Relaxed structures: Cd2SSe

One point defect at a time was put into Cd2SSe: Cd vacancy (next to 1 S and 3 Se); Cd vacancy (next to 3 S and 1 Se). The perfect cell has 28 atoms. Its lattice was held, and the atoms relaxed.

A neutral Cd vacancy (next to 1 S and 3 Se) in Cd2SSe (R3m), 28-atom cell, spin-polarized, relaxed in PBEsol (GPAW):
{"group": "R3", "cell": {"a": 11.114, "c": 20.619}, "sites": [["Cd", "3a", 0, 0, 0.4953], ["Cd", "9b", 0.0449, 0.2293, 0.1619], ["Cd", "9b", 0.0611, 0.2487, 0.6686], ["Cd", "9b", 0.1376, 0.7208, 0.0029], ["Cd", "9b", 0.1439, 0.7142, 0.4997], ["S", "3a", 0, 0, 0.1197], ["S", "9b", 0.0482, 0.2392, 0.7916], ["S", "9b", 0.1413, 0.7141, 0.126], ["Se", "3a", 0, 0, 0.6246], ["Se", "9b", 0.0523, 0.2406, 0.2914], ["Se", "9b", 0.1652, 0.7066, 0.6268]]}

A neutral Cd vacancy (next to 3 S and 1 Se) in Cd2SSe (R3m), 28-atom cell, spin-polarized, relaxed in PBEsol (GPAW):
{"group": "R3", "cell": {"a": 11.114, "c": 20.619}, "sites": [["Cd", "3a", 0, 0, 0.1475], ["Cd", "9b", 0.0433, 0.2264, 0.8125], ["Cd", "9b", 0.0534, 0.2429, 0.3041], ["Cd", "9b", 0.1358, 0.7117, 0.638], ["Cd", "9b", 0.142, 0.713, 0.1512], ["S", "3a", 0, 0, 0.2693], ["S", "9b", 0.0449, 0.2363, 0.935], ["S", "9b", 0.146, 0.7132, 0.2709], ["Se", "3a", 0, 0, 0.7553], ["Se", "9b", 0.0462, 0.2371, 0.4337], ["Se", "9b", 0.1427, 0.7157, 0.7674]]}
